Relaxed structures: RbMnF3

In RbMnF3, every Mn atom was replaced by Mg, Ni, Cu or Cd. Each began in the structure of RbMnF3, and the atoms and the lattice relaxed within its symmetry.

RbMnF3 (Pm-3m), spin-polarized, relaxed in LAK (VASP):
{"group": "Pm-3m", "cell": {"a": 4.231}, "sites": [["F", "3c", 0, 0.5, 0.5], ["Mn", "1b", 0.5, 0.5, 0.5], ["Rb", "1a", 0, 0, 0]]}

RbMgF3 (Pm-3m), relaxed in LDA (GPAW):
{"group": "Pm-3m", "cell": {"a": 3.983}, "sites": [["F", "3c", 0, 0.5, 0.5], ["Mg", "1b", 0.5, 0.5, 0.5], ["Rb", "1a", 0, 0, 0]]}

RbNiF3 (Pm-3m), spin-polarized, relaxed in LAK (VASP):
{"group": "Pm-3m", "cell": {"a": 4.08}, "sites": [["F", "3c", 0, 0.5, 0.5], ["Ni", "1b", 0.5, 0.5, 0.5], ["Rb", "1a", 0, 0, 0]]}

RbCuF3 (Pm-3m), unstable to distortion according to a learned potential, relaxed in LDA (GPAW):
{"group": "Pm-3m", "cell": {"a": 3.988}, "sites": [["Cu", "1b", 0.5, 0.5, 0.5], ["F", "3c", 0, 0.5, 0.5], ["Rb", "1a", 0, 0, 0]]}

RbCuF3 (Pm-3m), unstable to distortion according to a learned potential, relaxed in LAK (VASP):
{"group": "Pm-3m", "cell": {"a": 4.089}, "sites": [["Cu", "1b", 0.5, 0.5, 0.5], ["F", "3c", 0, 0.5, 0.5], ["Rb", "1a", 0, 0, 0]]}

RbCdF3 (Pm-3m), relaxed in LDA (GPAW) (doubtful):
{"group": "Pm-3m", "cell": {"a": 4.324}, "sites": [["Cd", "1b", 0.5, 0.5, 0.5], ["F", "3c", 0, 0.5, 0.5], ["Rb", "1a", 0, 0, 0]]}

RbCdF3 (Pm-3m), relaxed in LAK (VASP):
{"group": "Pm-3m", "cell": {"a": 4.445}, "sites": [["Cd", "1b", 0.5, 0.5, 0.5], ["F", "3c", 0, 0.5, 0.5], ["Rb", "1a", 0, 0, 0]]}

RbCuF3 (Pm-3m), held on the lattice of RbMnF3, relaxed in LDA (GPAW):
{"group": "Pm-3m", "cell": {"a": 4.138}, "sites": [["Cu", "1b", 0.5, 0.5, 0.5], ["F", "3c", 0, 0.5, 0.5], ["Rb", "1a", 0, 0, 0]]}

RbCuF3 (Pm-3m), held on the lattice of RbMnF3, relaxed in LAK (VASP):
{"group": "Pm-3m", "cell": {"a": 4.231}, "sites": [["Cu", "1b", 0.5, 0.5, 0.5], ["F", "3c", 0, 0.5, 0.5], ["Rb", "1a", 0, 0, 0]]}
